Relaxed structures from a DFT study of interstitial As in SnO2 (P42/mnm)

They can include metastable forms and reference structures, such as a clean host or a free molecule. Learned potentials proposed many of the starting structures, and made any amorphous part.

A periodic cell (AsO48Sn24, charge +5), relaxed in HSE06:
73
Lattice="9.5187 0 0 0 9.5187 0 0 0 9.6027" pbc="T T T"
Sn 9.13 0.073 0.011
O 1.396 1.476 0.006
O 6.311 1.484 0.01
O 8.114 3.239 0.01
O 3.313 3.293 0.009
Sn 4.798 4.761 0.01
Sn 9.48 4.756 0.009
O 1.447 6.224 0.009
O 6.165 6.278 0.01
O 3.364 8.041 0.007
O 7.967 8.034 0.01
Sn 5.149 9.444 0.011
As 2.38 9.518 0.006
O 3.544 0.716 1.274
O 1.214 8.801 1.275
Sn 7.129 2.464 1.648
O 0.932 3.899 1.614
O 5.701 3.885 1.61
O 3.828 5.618 1.614
O 8.578 5.632 1.61
Sn 7.149 7.052 1.649
O 8.555 0.927 1.675
Sn 2.401 2.565 1.667
Sn 2.359 6.953 1.667
O 5.723 8.591 1.676
O 1.485 1.482 3.163
O 6.087 1.473 3.157
O 3.397 3.252 3.236
O 8.053 3.254 3.249
Sn 9.478 4.729 3.241
Sn 4.8 4.788 3.241
O 1.362 6.264 3.236
O 6.225 6.263 3.248
O 3.275 8.035 3.163
O 8.192 8.044 3.156
Sn 0.003 0.082 3.255
Sn 4.758 9.434 3.256
O 3.788 0.826 4.812
O 8.532 0.92 4.814
Sn 7.043 2.341 4.813
Sn 2.396 2.364 4.812
O 0.954 3.832 4.81
O 5.7 3.862 4.811
O 3.806 5.686 4.81
O 8.579 5.655 4.811
Sn 2.364 7.152 4.811
Sn 7.236 7.176 4.812
O 5.746 8.597 4.815
O 0.972 8.691 4.812
Sn 0.006 0.08 6.373
O 3.399 3.254 6.384
O 8.053 3.255 6.374
Sn 9.478 4.729 6.381
Sn 4.801 4.788 6.381
O 1.361 6.263 6.385
O 6.226 6.261 6.374
Sn 4.752 9.438 6.374
O 1.483 1.483 6.459
O 6.085 1.474 6.467
O 3.276 8.034 6.459
O 8.193 8.043 6.466
O 8.554 0.925 7.949
O 5.725 8.591 7.949
Sn 7.13 2.464 7.973
Sn 2.402 2.567 7.952
O 0.933 3.9 8.008
O 5.701 3.885 8.012
O 3.827 5.617 8.008
O 8.577 5.633 8.012
Sn 2.358 6.95 7.953
Sn 7.149 7.053 7.974
O 3.548 0.717 8.339
O 1.214 8.8 8.341

A periodic cell (AsO48Sn24, charge +4, net moment 1 μB), relaxed in HSE06:
73
Lattice="9.5187 0 0 0 9.5187 0 0 0 9.6027" pbc="T T T"
O 6.232 1.352 0.046
O 3.304 3.362 0.036
O 3.241 8.058 0.029
O 6.268 6.17 0.074
Sn 2.319 2.329 1.529
Sn 2.169 7.104 1.523
O 8.68 0.945 1.591
O 3.857 0.951 1.551
Sn 7.232 2.322 1.577
O 0.922 3.781 1.597
O 8.723 5.679 1.582
Sn 7.366 7.153 1.56
O 0.85 8.588 1.575
O 5.589 3.688 1.699
O 3.874 5.821 1.663
O 5.54 8.374 1.791
Sn 0.04 0.035 3.198
Sn 4.72 0.258 3.198
O 1.546 1.426 3.197
O 6.289 1.455 3.197
O 3.381 3.173 3.198
O 8.042 3.304 3.197
As 4.807 4.114 3.197
Sn 0.02 4.696 3.198
O 6.523 6.114 3.198
O 1.462 6.18 3.198
Sn 4.74 6.887 3.198
O 3.184 8.121 3.198
O 8.107 8.122 3.197
O 5.541 8.375 4.605
O 5.589 3.689 4.696
O 3.874 5.823 4.734
O 8.68 0.945 4.804
O 3.856 0.951 4.844
Sn 7.232 2.322 4.817
O 0.921 3.781 4.798
O 8.724 5.68 4.813
Sn 7.366 7.153 4.835
O 0.85 8.588 4.82
Sn 2.319 2.329 4.867
Sn 2.169 7.104 4.873
O 6.233 1.352 6.349
O 6.269 6.17 6.322
Sn 0.001 0.026 6.441
O 7.975 3.315 6.404
O 3.304 3.362 6.359
Sn 9.51 4.687 6.429
Sn 4.75 4.809 6.4
O 3.24 8.059 6.367
O 8.025 8.115 6.444
Sn 4.734 9.45 6.409
O 1.502 1.423 6.45
O 1.459 6.132 6.458
O 3.887 0.927 7.999
O 8.591 0.964 7.999
Sn 7.06 2.331 7.999
Sn 2.452 2.401 7.999
O 0.907 3.76 7.999
O 5.632 3.819 7.999
O 3.887 5.744 7.999
O 8.586 5.651 7.999
Sn 2.375 7.146 7.999
Sn 7.118 7.075 7.999
O 5.622 8.492 7.999
O 0.895 8.569 7.999
O 1.502 1.423 9.548
O 1.46 6.132 9.54
Sn 0.001 0.026 9.557
O 7.976 3.314 9.593
Sn 9.51 4.687 9.568
Sn 4.75 4.809 9.597
O 8.025 8.115 9.554
Sn 4.734 9.451 9.589

A periodic cell (AsO48Sn24, charge +3), relaxed in HSE06:
73
Lattice="9.5187 0 0 0 9.5187 0 0 0 9.6027" pbc="T T T"
O 6.253 1.323 0.028
O 3.298 3.358 0.029
O 6.29 6.157 0.07
Sn 2.346 2.327 1.542
O 3.831 5.91 1.525
Sn 2.167 7.13 1.509
O 3.868 0.921 1.565
O 8.681 0.966 1.582
Sn 7.21 2.321 1.571
O 0.929 3.781 1.603
O 8.729 5.7 1.583
Sn 7.356 7.182 1.562
O 0.842 8.599 1.58
O 5.583 3.626 1.653
O 5.544 8.352 1.764
Sn 0.029 0.06 3.197
Sn 4.745 0.178 3.199
O 1.537 1.418 3.197
O 6.295 1.42 3.196
O 3.403 3.107 3.198
O 8.027 3.314 3.196
As 4.827 4.115 3.196
Sn 0.02 4.706 3.198
O 1.477 6.188 3.199
O 6.56 6.177 3.197
Sn 4.692 6.711 3.2
O 3.234 8.075 3.199
O 8.107 8.164 3.197
O 5.546 8.354 4.633
O 5.585 3.627 4.737
O 3.868 0.922 4.832
O 8.681 0.966 4.813
Sn 7.21 2.32 4.821
O 0.928 3.78 4.794
O 8.729 5.7 4.813
Sn 7.357 7.182 4.833
O 0.843 8.599 4.814
Sn 2.345 2.327 4.854
O 3.832 5.912 4.873
Sn 2.167 7.13 4.89
O 6.292 6.155 6.324
Sn 0.002 0.037 6.441
O 6.252 1.325 6.367
O 1.513 1.424 6.44
O 7.98 3.312 6.405
O 3.299 3.359 6.366
Sn 9.51 4.687 6.425
Sn 4.752 4.806 6.397
O 3.189 8.122 6.398
O 8.023 8.126 6.447
Sn 4.738 9.442 6.407
O 1.431 6.155 6.466
O 3.913 0.944 8
O 8.611 0.986 7.998
Sn 7.063 2.333 7.999
Sn 2.455 2.396 7.998
O 0.908 3.761 8
O 5.627 3.813 7.998
O 8.586 5.644 8
O 3.889 5.747 7.998
Sn 7.121 7.067 7.997
Sn 2.37 7.151 7.998
O 5.608 8.468 7.999
O 0.873 8.574 7.999
O 1.433 6.155 9.533
O 8.023 8.126 9.55
Sn 0.002 0.037 9.556
O 1.514 1.424 9.558
O 7.982 3.312 9.592
Sn 9.511 4.687 9.575
Sn 4.751 4.807 9.598
O 3.19 8.12 9.601
Sn 4.738 9.441 9.591

A periodic cell (AsO48Sn24, charge +1), relaxed in HSE06:
73
Lattice="9.5187 0 0 0 9.5187 0 0 0 9.6027" pbc="T T T"
O 3.277 8.057 0.025
O 8.629 0.931 1.576
As 2.224 1.049 1.577
O 4.109 0.953 1.581
Sn 7.135 2.358 1.576
Sn 2.648 3.476 1.574
O 5.626 3.809 1.575
O 0.757 3.975 1.574
O 3.646 5.416 1.574
O 8.538 5.729 1.574
Sn 2.275 7.139 1.576
Sn 7.17 7.178 1.575
O 0.625 8.349 1.575
O 5.688 8.528 1.576
O 3.277 8.057 3.126
O 6.27 1.416 3.192
O 8.006 3.329 3.174
Sn 9.408 4.816 3.215
O 1.465 6.16 3.191
O 6.233 6.242 3.163
O 7.961 8.088 3.222
Sn 4.844 9.454 3.209
Sn 9.433 9.462 3.214
Sn 4.89 4.794 3.256
O 1.399 1.349 3.368
O 3.385 3.449 3.422
O 3.849 0.925 4.74
O 0.881 3.827 4.749
O 8.568 0.889 4.807
Sn 2.357 2.368 4.81
Sn 7.154 2.358 4.796
O 5.745 3.853 4.827
O 8.572 5.707 4.816
O 3.919 5.769 4.789
Sn 2.382 7.13 4.777
Sn 7.112 7.142 4.816
O 0.858 8.5 4.779
O 5.64 8.556 4.822
Sn 4.707 0.032 6.378
O 1.465 1.415 6.374
O 6.189 1.458 6.376
O 3.282 3.312 6.376
O 8.092 3.276 6.376
Sn 0.02 4.738 6.375
Sn 4.741 4.764 6.377
O 1.504 6.16 6.375
O 6.216 6.198 6.377
O 3.239 8.109 6.377
O 8.033 8.072 6.376
Sn 0.008 9.483 6.375
O 8.563 0.886 7.942
Sn 2.354 2.368 7.941
O 5.746 3.853 7.926
O 8.572 5.708 7.935
Sn 7.113 7.144 7.937
O 5.64 8.558 7.935
O 3.847 0.924 8.016
Sn 7.153 2.358 7.956
O 0.881 3.831 8.001
O 3.918 5.77 7.964
Sn 2.382 7.13 7.975
O 0.858 8.501 7.974
O 3.385 3.451 9.328
O 1.382 1.366 9.378
Sn 4.891 4.795 9.496
Sn 9.407 4.817 9.535
O 7.962 8.089 9.531
Sn 4.841 9.456 9.549
Sn 9.435 9.466 9.538
O 6.268 1.417 9.563
O 8.006 3.328 9.578
O 1.464 6.161 9.561
O 6.234 6.242 9.589

A periodic cell (AsO48Sn24, charge +2, net moment 1 μB), relaxed in HSE06:
73
Lattice="9.5187 0 0 0 9.5187 0 0 0 9.6027" pbc="T T T"
Sn 0.157 0 -0.001
As 4.09 0.08 -0.001
O 1.382 1.565 -0.001
O 6.144 1.828 0.001
O 3.293 3.289 -0.001
O 8.136 3.374 0.001
Sn 0.039 4.805 0
Sn 4.683 4.797 0
O 1.401 6.309 0
O 6.159 6.25 0.001
O 8.061 7.998 0.002
O 3.072 8.187 0
Sn 6.685 9.468 0
O 8.323 0.801 1.434
O 3.597 0.837 1.53
Sn 2.3 2.465 1.619
Sn 7.159 2.611 1.634
O 0.946 3.939 1.614
O 5.677 3.984 1.614
O 8.582 5.62 1.618
O 3.759 5.708 1.597
O 0.903 8.637 1.635
Sn 7.109 6.943 1.688
Sn 2.302 7.121 1.658
O 5.905 8.607 1.684
O 6.129 1.554 3.126
Sn 4.785 0.01 3.199
O 1.308 1.508 3.166
O 3.294 3.241 3.204
Sn 0.015 4.778 3.246
Sn 4.667 4.768 3.227
O 1.402 6.282 3.246
O 8.103 7.962 3.2
O 3.339 8.075 3.166
Sn 9.42 9.514 3.208
O 8.105 3.288 3.252
O 6.133 6.204 3.268
O 3.791 0.888 4.804
O 8.448 0.874 4.803
Sn 2.315 2.32 4.801
Sn 7.047 2.382 4.803
O 5.623 3.843 4.801
O 0.966 3.861 4.801
O 3.737 5.687 4.802
O 8.548 5.653 4.802
Sn 7.13 7.146 4.802
Sn 2.374 7.231 4.801
O 0.924 8.685 4.8
O 5.728 8.66 4.798
O 6.13 6.205 6.334
Sn 4.787 0.008 6.402
O 1.308 1.51 6.437
O 3.293 3.241 6.399
O 8.107 3.287 6.352
Sn 0.015 4.778 6.357
Sn 4.666 4.768 6.376
O 1.403 6.281 6.357
O 8.101 7.965 6.404
O 3.339 8.074 6.437
Sn 9.421 9.514 6.394
O 6.131 1.552 6.478
Sn 7.107 6.943 7.915
Sn 2.302 7.121 7.945
O 5.902 8.607 7.92
Sn 2.299 2.465 7.984
Sn 7.159 2.612 7.969
O 0.946 3.939 7.987
O 5.677 3.984 7.987
O 8.582 5.62 7.988
O 3.759 5.71 8.008
O 0.903 8.636 7.965
O 3.593 0.835 8.074
O 8.324 0.801 8.174

A periodic cell (AsO48Sn24, charge +5), relaxed in DD-RSH-CAM:
73
Lattice="9.5187 0 0 0 9.5187 0 0 0 9.6027" pbc="T T T"
As 2.38 -0.001 0.006
Sn 9.143 0.056 0.011
O 1.403 1.466 0.006
O 6.318 1.488 0.011
O 3.293 3.3 0.009
O 8.093 3.261 0.011
Sn 4.801 4.752 0.01
Sn 9.478 4.766 0.01
O 1.467 6.217 0.009
O 6.186 6.256 0.01
O 7.96 8.029 0.011
O 3.356 8.052 0.007
Sn 5.136 9.461 0.011
O 3.529 0.714 1.258
O 1.23 8.803 1.26
Sn 7.135 2.465 1.649
O 0.915 3.891 1.611
O 5.686 3.868 1.615
O 3.845 5.626 1.61
O 8.593 5.65 1.614
Sn 7.144 7.052 1.648
O 8.566 0.924 1.67
Sn 2.385 2.56 1.666
Sn 2.374 6.957 1.665
O 5.712 8.593 1.67
O 1.478 1.48 3.168
O 6.107 1.464 3.16
O 3.377 3.261 3.233
O 8.043 3.268 3.246
Sn 9.485 4.732 3.24
Sn 4.793 4.785 3.24
O 6.235 6.25 3.246
O 1.383 6.256 3.233
O 3.282 8.037 3.168
O 8.172 8.053 3.16
Sn 9.503 0.092 3.266
Sn 4.777 9.424 3.268
O 3.807 0.834 4.812
O 8.531 0.941 4.813
Sn 2.395 2.365 4.809
Sn 7.044 2.358 4.812
O 0.944 3.828 4.811
O 5.682 3.855 4.811
O 3.816 5.689 4.811
O 8.597 5.662 4.811
Sn 2.365 7.152 4.81
Sn 7.234 7.158 4.812
O 5.748 8.576 4.815
O 0.953 8.683 4.811
Sn 9.505 0.091 6.359
O 3.377 3.261 6.387
O 8.043 3.268 6.378
Sn 9.484 4.732 6.382
Sn 4.794 4.785 6.382
O 6.236 6.248 6.378
O 1.383 6.255 6.387
Sn 4.772 9.427 6.361
O 1.478 1.482 6.453
O 6.106 1.465 6.465
O 3.282 8.035 6.453
O 8.173 8.052 6.464
O 8.566 0.923 7.954
Sn 7.135 2.464 7.976
Sn 2.385 2.562 7.955
O 0.915 3.893 8.011
O 5.686 3.867 8.009
O 3.845 5.624 8.011
O 8.593 5.65 8.009
Sn 2.374 6.954 7.955
Sn 7.144 7.053 7.975
O 5.713 8.593 7.954
O 3.532 0.713 8.353
O 1.229 8.803 8.355

A periodic cell (AsO48Sn24, charge +4, net moment 1 μB), relaxed in DD-RSH-CAM:
73
Lattice="9.5187 0 0 0 9.5187 0 0 0 9.6027" pbc="T T T"
O 6.223 1.367 0.046
O 3.312 3.351 0.037
O 3.238 8.062 0.018
O 6.265 6.175 0.068
Sn 2.318 2.325 1.527
Sn 2.173 7.115 1.522
O 3.852 0.939 1.56
O 8.668 0.925 1.591
Sn 7.239 2.314 1.578
O 0.935 3.791 1.596
O 8.71 5.658 1.584
O 3.874 5.839 1.648
Sn 7.369 7.145 1.562
O 0.865 8.605 1.575
O 5.593 3.695 1.713
O 5.535 8.37 1.799
Sn 0.041 0.03 3.198
Sn 4.731 0.241 3.197
O 1.532 1.445 3.197
O 6.278 1.468 3.198
O 3.396 3.162 3.198
O 8.061 3.281 3.197
As 4.814 4.08 3.197
Sn 0.028 4.694 3.198
O 6.528 6.147 3.198
O 1.451 6.198 3.198
Sn 4.735 6.87 3.198
O 3.19 8.101 3.198
O 8.13 8.104 3.198
O 5.535 8.371 4.597
O 5.593 3.697 4.682
O 3.875 5.842 4.749
O 3.852 0.94 4.835
O 8.668 0.925 4.804
Sn 7.239 2.315 4.816
O 0.934 3.79 4.799
O 8.71 5.658 4.811
Sn 7.369 7.145 4.833
O 0.865 8.605 4.821
Sn 2.318 2.325 4.869
Sn 2.172 7.115 4.875
O 6.223 1.367 6.349
O 6.265 6.175 6.327
Sn 0 0.023 6.441
O 7.991 3.295 6.402
O 3.312 3.352 6.357
Sn 9.512 4.691 6.428
Sn 4.743 4.817 6.406
O 3.238 8.062 6.377
O 8.039 8.094 6.44
Sn 4.725 9.458 6.412
O 1.49 1.438 6.45
O 1.444 6.154 6.454
O 3.874 0.924 7.999
O 8.579 0.947 7.999
Sn 7.064 2.335 7.999
Sn 2.444 2.403 7.998
O 0.918 3.78 7.999
O 5.638 3.834 7.999
O 8.58 5.639 7.999
O 3.866 5.735 7.999
Sn 7.122 7.078 7.999
Sn 2.364 7.151 7.998
O 5.632 8.512 7.999
O 0.897 8.585 8
O 1.49 1.438 9.548
O 1.445 6.154 9.545
Sn 0 0.023 9.557
O 7.992 3.295 9.596
Sn 9.511 4.691 9.569
Sn 4.743 4.817 9.592
O 8.039 8.094 9.558
Sn 4.725 9.458 9.585

A periodic cell (AsO48Sn24, charge +3), relaxed in DD-RSH-CAM:
73
Lattice="9.5187 0 0 0 9.5187 0 0 0 9.6027" pbc="T T T"
O 6.234 1.355 0.027
O 3.318 3.339 0.033
O 6.277 6.164 0.063
Sn 2.348 2.319 1.541
O 3.821 5.92 1.492
Sn 2.172 7.144 1.505
O 3.854 0.898 1.573
O 8.654 0.932 1.582
Sn 7.214 2.315 1.575
O 0.953 3.802 1.6
O 8.7 5.671 1.586
Sn 7.349 7.177 1.564
O 0.874 8.635 1.581
O 5.601 3.637 1.681
O 5.563 8.368 1.749
Sn 0.029 0.058 3.198
Sn 4.761 0.149 3.198
O 6.285 1.429 3.197
O 1.509 1.45 3.197
O 3.424 3.075 3.197
O 8.059 3.281 3.197
As 4.835 4.068 3.197
Sn 0.026 4.706 3.197
O 1.465 6.21 3.198
O 6.549 6.21 3.198
Sn 4.665 6.638 3.198
O 3.26 8.04 3.198
O 8.144 8.131 3.198
O 5.562 8.369 4.647
O 5.602 3.638 4.713
O 3.853 0.898 4.822
O 8.654 0.932 4.813
Sn 7.215 2.316 4.819
O 0.952 3.802 4.795
O 8.7 5.671 4.808
Sn 7.349 7.177 4.831
O 0.874 8.635 4.815
Sn 2.348 2.319 4.854
O 3.823 5.922 4.905
Sn 2.172 7.145 4.892
O 6.278 6.164 6.333
Sn 9.518 0.038 6.441
O 1.492 1.448 6.441
O 6.233 1.357 6.368
O 3.319 3.339 6.362
O 8.001 3.294 6.402
Sn 9.511 4.695 6.422
Sn 4.739 4.815 6.408
O 3.197 8.118 6.407
O 8.049 8.097 6.444
Sn 4.733 9.452 6.409
O 1.405 6.189 6.462
O 3.893 0.939 7.999
O 8.588 0.963 7.999
Sn 7.068 2.341 7.999
Sn 2.446 2.4 7.999
O 0.928 3.791 7.999
O 5.638 3.835 7.999
O 8.574 5.628 7.999
O 3.856 5.732 7.999
Sn 7.128 7.071 7.999
Sn 2.356 7.16 7.998
O 5.631 8.497 7.999
O 0.883 8.6 8
O 1.406 6.188 9.536
Sn 9.517 0.039 9.557
O 1.492 1.447 9.557
O 8.001 3.293 9.595
Sn 9.511 4.694 9.576
Sn 4.738 4.815 9.59
O 3.198 8.116 9.591
O 8.049 8.097 9.555
Sn 4.733 9.452 9.589

A periodic cell (AsO48Sn24, charge +1), relaxed in DD-RSH-CAM:
73
Lattice="9.5187 0 0 0 9.5187 0 0 0 9.6027" pbc="T T T"
O 3.28 8.044 0.023
O 4.067 0.906 1.581
O 8.629 0.921 1.576
As 2.208 1.069 1.578
Sn 7.138 2.358 1.575
Sn 2.646 3.501 1.573
O 5.627 3.817 1.575
O 0.773 4.015 1.574
O 3.648 5.407 1.575
O 8.524 5.721 1.574
Sn 2.267 7.137 1.574
Sn 7.165 7.178 1.574
O 0.628 8.355 1.575
O 5.698 8.543 1.576
O 3.28 8.044 3.128
O 6.258 1.427 3.186
O 8.013 3.319 3.172
Sn 9.404 4.821 3.215
O 1.458 6.175 3.195
O 6.226 6.248 3.165
O 7.971 8.074 3.22
Sn 4.844 9.451 3.212
Sn 9.434 9.458 3.219
Sn 4.894 4.793 3.263
O 1.413 1.34 3.382
O 3.381 3.454 3.417
O 3.853 0.919 4.744
O 8.565 0.884 4.805
Sn 2.36 2.373 4.811
Sn 7.154 2.357 4.794
O 0.881 3.837 4.75
O 5.746 3.853 4.826
O 8.566 5.698 4.814
O 3.914 5.758 4.792
Sn 2.38 7.127 4.782
Sn 7.117 7.143 4.814
O 0.864 8.509 4.783
O 5.649 8.563 4.819
Sn 4.715 0.028 6.379
O 1.461 1.427 6.374
O 6.195 1.458 6.376
O 3.285 3.307 6.376
O 8.089 3.27 6.376
Sn 0.013 4.738 6.376
Sn 4.748 4.764 6.376
O 1.495 6.166 6.376
O 6.215 6.209 6.377
O 3.251 8.098 6.377
O 8.036 8.066 6.375
Sn 0.006 9.485 6.377
O 8.561 0.881 7.944
Sn 2.357 2.373 7.94
O 5.746 3.854 7.926
O 8.565 5.7 7.937
Sn 7.118 7.146 7.939
O 5.649 8.565 7.938
O 3.851 0.919 8.012
Sn 7.153 2.357 7.958
O 0.881 3.84 7.999
O 3.914 5.759 7.96
Sn 2.38 7.127 7.971
O 0.865 8.509 7.969
O 3.381 3.455 9.334
O 1.396 1.355 9.363
Sn 4.894 4.793 9.489
Sn 9.404 4.821 9.535
O 7.973 8.076 9.533
Sn 4.842 9.452 9.545
Sn 9.436 9.462 9.533
O 6.256 1.427 9.567
O 8.013 3.319 9.58
O 1.457 6.175 9.557
O 6.227 6.248 9.587

A periodic cell (AsO48Sn24, charge +2, net moment 1 μB), relaxed in DD-RSH-CAM:
73
Lattice="9.5187 0 0 0 9.5187 0 0 0 9.6027" pbc="T T T"
Sn 0.13 0.012 0
As 4.059 0.086 -0.001
O 1.391 1.553 -0.001
O 6.17 1.819 0.001
O 3.263 3.313 -0.001
O 8.112 3.397 0.001
Sn 0.037 4.803 0
Sn 4.684 4.801 0
O 6.18 6.241 0.001
O 1.425 6.287 0
O 8.023 8.024 0.002
O 3.051 8.201 0
Sn 6.631 9.457 0
O 8.331 0.815 1.441
O 3.61 0.855 1.508
Sn 2.295 2.47 1.621
Sn 7.151 2.606 1.634
O 0.92 3.916 1.612
O 5.655 3.966 1.612
O 8.61 5.644 1.617
O 3.775 5.726 1.597
O 0.88 8.629 1.626
Sn 7.123 6.946 1.692
Sn 2.298 7.124 1.656
O 5.912 8.601 1.704
O 6.138 1.541 3.135
O 1.332 1.493 3.167
O 3.278 3.256 3.203
O 8.082 3.307 3.245
Sn 0.018 4.774 3.242
Sn 4.671 4.769 3.223
O 1.421 6.268 3.244
O 8.101 7.967 3.209
O 3.321 8.091 3.164
Sn 4.794 9.516 3.205
Sn 9.427 9.511 3.211
O 6.16 6.184 3.263
O 3.811 0.892 4.803
O 8.47 0.888 4.803
Sn 2.321 2.324 4.802
Sn 7.051 2.387 4.802
O 0.946 3.846 4.801
O 5.609 3.837 4.801
O 3.763 5.701 4.802
O 8.573 5.656 4.803
Sn 7.137 7.131 4.801
Sn 2.379 7.223 4.802
O 5.715 8.633 4.798
O 0.92 8.67 4.8
O 6.16 6.185 6.339
O 1.331 1.494 6.436
O 3.277 3.256 6.401
O 8.082 3.307 6.359
Sn 0.018 4.774 6.361
Sn 4.671 4.77 6.38
O 1.421 6.268 6.359
O 8.098 7.968 6.394
O 3.321 8.091 6.439
Sn 4.796 9.515 6.395
Sn 9.429 9.509 6.39
O 6.14 1.54 6.468
Sn 7.122 6.945 7.912
Sn 2.298 7.124 7.947
O 5.909 8.601 7.899
Sn 2.294 2.47 7.982
Sn 7.151 2.606 7.97
O 0.919 3.917 7.989
O 5.654 3.966 7.989
O 8.609 5.644 7.989
O 3.775 5.728 8.009
O 0.88 8.628 7.974
O 3.606 0.855 8.097
O 8.33 0.814 8.168

A periodic cell (AsO48Sn24, charge +4, atomic moments summing to 0.9 μB), relaxed in r2SCAN:
73
Lattice="9.5187 0 0 0 9.5187 0 0 0 9.6027" pbc="T T T"
O 8.376 0.782 1.406
O 3.671 0.82 1.514
O 5.805 8.634 1.524
Sn 2.326 2.465 1.616
Sn 7.167 2.61 1.637
O 0.964 3.932 1.604
O 5.704 3.98 1.614
O 8.569 5.593 1.616
O 3.771 5.668 1.595
Sn 7.095 6.924 1.669
Sn 2.334 7.079 1.666
O 0.963 8.618 1.652
O 1.338 1.483 3.148
O 6.168 1.515 3.111
Sn 4.802 0 3.197
O 3.335 3.202 3.202
Sn 4.687 4.749 3.228
Sn 0.028 4.764 3.24
O 1.406 6.272 3.25
O 8.051 8.006 3.154
O 3.374 8.054 3.16
Sn 9.45 9.496 3.208
O 8.139 3.253 3.251
O 6.106 6.237 3.261
O 3.802 0.868 4.798
O 8.475 0.85 4.799
Sn 2.332 2.307 4.797
Sn 7.077 2.357 4.798
O 0.983 3.845 4.797
O 5.665 3.831 4.798
O 3.74 5.651 4.8
O 8.553 5.657 4.798
Sn 7.14 7.145 4.797
Sn 2.401 7.209 4.798
O 0.932 8.651 4.799
O 5.755 8.666 4.798
O 8.14 3.253 6.346
O 6.107 6.237 6.335
O 1.407 6.271 6.347
O 1.338 1.482 6.447
O 3.337 3.2 6.393
Sn 4.689 4.748 6.37
Sn 0.029 4.764 6.356
O 8.051 8.007 6.442
O 3.374 8.054 6.437
Sn 4.801 9.517 6.399
Sn 9.449 9.496 6.391
O 6.168 1.515 6.484
Sn 7.096 6.924 7.926
Sn 2.335 7.077 7.932
O 0.964 8.617 7.944
Sn 2.327 2.464 7.979
Sn 7.168 2.609 7.959
O 0.965 3.931 7.992
O 5.705 3.979 7.983
O 8.569 5.592 7.979
O 3.771 5.667 8.002
O 3.672 0.819 8.084
O 5.805 8.635 8.073
O 8.378 0.783 8.191
As 4.14 0.041 9.6
O 1.444 1.534 9.599
O 6.091 1.772 9.6
O 3.329 3.258 9.599
O 8.144 3.33 9.599
Sn 0.042 4.799 9.599
Sn 4.699 4.77 9.599
O 6.156 6.234 9.599
O 1.404 6.324 9.6
O 8.134 7.936 9.599
O 3.17 8.132 9.6
Sn 0.27 9.463 9.599
Sn 6.895 9.508 9.599
